Tetragonal PbTaNO2 from first principles

This crystal was modelled from CaTaNO2 (P4mm) by replacing Ca by Pb.

Structure relaxed by HSE06 in our DFT code. Relaxed separately: r2SCAN (our DFT code) and the hybrid HISS+SOC (our DFT code).

Computing times, on virtual CPUs of a shared Intel Xeon server
Method | k-points | One run
HSE06 (our DFT code) | 7×7×6 | 67 s on 2 CPUs
HSE06 (VASP) | 4×4×4 | not given
r2SCAN (our DFT code) | 7×7×6 | 36 s on 1 CPU
SCAN (VASP) | 7×7×6 | not given
TASK (VASP) | 7×7×6 | not given
HISS+SOC (our DFT code) | 4×4×4 | 2.3 min on 2 CPUs
RPA@r2SCAN (VASP) | n/a | not given
One run is the wall time to compute the 5-atom cell from scratch, at fixed geometry with those k-points, plus any analysis of its bands, orbitals and charges, which differs between methods. Semilocal runs correct the energies, forces and stresses of HSE06 (VASP) and HISS+SOC (our DFT code) for a coarse k-mesh, and a single run's time leaves them out. The RPA's time for a cell covers about twenty starts of its program, on the primitive cell and several k-meshes, which count as one run.

A machine-learned potential finds that this structure, once disturbed, distorts and gains at least 6 meV per atom. HISS is a doubly range-separated hybrid on PBE, with exact exchange only at middle range.

The crystal is tetragonal (P4mm). Its primitive cell in JSON:
{"lattice_angstrom": [[3.9411, 0.0, 0.0], [0.0, 3.9411, 0.0], [0.0, 0.0, 4.4363]], "species": ["N", "O", "O", "Pb", "Ta"], "fractional": [[0.5, 0.5, 0.8782], [0.5, 0.0, 0.3797], [0.0, 0.5, 0.3797], [0.0, 0.0, 0.9702], [0.5, 0.5, 0.4625]]}

At 0 K, PBEsol in our DFT code finds it unstable, with imaginary vibration at the zone centre (down to 76i cm⁻¹). The RPA's numerical error is about 5 meV per atom in a crystal with a clear gap and 15 in one without, or at times three times that, so it doesn't resolve smaller differences. In RPA@r2SCAN (VASP), at the HSE06 geometry, this crystal's formation energy from the elements is −1.701 eV/atom.

Property | HSE06 | r2SCAN | HISS+SOC
Band gap (eV) | 2.02 | 1.40 | 2.14
Formation energy (eV/atom) | −1.582 | −1.764 | n/a
Volume per atom (Å³) | 13.78 | 13.84 | 13.53
Harmonic-mean electron mass (m_e) | n/a | n/a | 0.377
Harmonic-mean hole mass (m_e) | 0.35 | 0.38 | 0.32
Highest TO phonon at Γ (cm⁻¹) | n/a | n/a | 781

In HSE06 the gap is indirect; the valence edge is mainly N p and Pb s; the conduction edge is mainly Ta d. Local-orbital PBEsol in the program CP2K disagrees on the band gap, giving 0.67 eV. WC in the program GPAW disagrees on the band gap, giving 0.74 eV.